Relaxed structures: Na2Se

Hydrostatic pressure was applied to Na2Se. The atoms and the lattice relaxed at each pressure.

Na2Se (Fm-3m), at 1 GPa, relaxed in PBEsol (VASP):
{"group": "Fm-3m", "cell": {"a": 6.681}, "sites": [["Na", "8c", 0.25, 0.25, 0.25], ["Se", "4a", 0, 0, 0]]}

Na2Se (Fm-3m), at 2 GPa, relaxed in PBEsol (VASP):
{"group": "Fm-3m", "cell": {"a": 6.613}, "sites": [["Na", "8c", 0.25, 0.25, 0.25], ["Se", "4a", 0, 0, 0]]}

Na2Se (Fm-3m), at 3 GPa, relaxed in PBEsol (VASP):
{"group": "Fm-3m", "cell": {"a": 6.552}, "sites": [["Na", "8c", 0.25, 0.25, 0.25], ["Se", "4a", 0, 0, 0]]}
